Crystal record: ZrNbZn6 (Cmmm)

This crystal was built from ZrNbZn6 (P4/mmm) by rearranging the Zr and Nb atoms into a pattern of space group Cmmm.

We optimised the atoms and lattice with plane-wave r2SCAN in our DFT code, keeping the symmetry. We then ran the hybrid HSE06 (our DFT code) and the hybrid HISS (our DFT code) on the result. For comparison we relaxed it with the machine-learned potential MACE-MPA-0.

Computing times, on virtual CPUs of a shared AMD EPYC server
Method | k-points | One run
r2SCAN (our DFT code) | 5×4×5 | 2.1 min on 2 CPUs
r2SCAN (VASP) | 5×4×5 | not given
r2SCAN (our DFT code, second run) | 5×4×5 | 88 s on 4 CPUs
HSE06 (our DFT code) | 5×4×5 | 1.8 min on 12 CPUs
HISS (our DFT code) | 5×4×5 | 1.7 min on 12 CPUs
MACE-MPA-0 | n/a | under 1 s on 1 CPU
One run is the wall time to compute the 24-atom cell from scratch, at fixed geometry with those k-points, plus any analysis of its bands, orbitals and charges, which differs between methods.

HSE06 tends to make a metal's bands too wide and its moments too large, so a GGA is often nearer to measurement. HISS tends to make a metal's bands too wide and its moments too large, so a GGA is often nearer to measurement. HISS is a doubly range-separated hybrid on PBE, with exact exchange only at middle range. The density of states is a broadened average over interpolated bands, and can be 20% or more from the value at the Fermi level itself. The k-mesh alone can make changes of about 3% in the density of states, so its trend here is hardly resolved.

The crystal is orthorhombic, Cmmm (No. 65), with a = 5.611 Å, b = 16.845 Å, c = 7.919 Å. Its sites are Zn 4i (0, 0.1626, 0), 2b (0, 1/2, 0), 4j (0, 0.1693, 1/2), 2c (0, 1/2, 1/2), 8m (1/4, 1/4, 0.261), 16r (0.250, 0.0835, 0.248); Zr 4i (0, 0.3282, 0), 2d (0, 0, 1/2); Nb 2a (0, 0, 0), 4j (0, 0.3376, 1/2).

At 0 K, MACE-MPA-0 finds no imaginary vibration in a supercell of 48 atoms.

Property | Method and value
Formation energy (eV/atom) | r2SCAN gives −0.236, MACE-MPA-0 gives −0.219
Volume per atom (Å³) | r2SCAN gives 15.59, MACE-MPA-0 gives 16.04
Bulk modulus (GPa) | MACE-MPA-0 gives 143
Density of states within 0.4 eV of E_F (states/eV per atom) | r2SCAN gives 0.46, HSE06 gives 0.39, HISS gives 0.37

It has no band gap in r2SCAN, and the states at the Fermi level are mainly Zr d and Nb d. It has none in HSE06 or HISS either.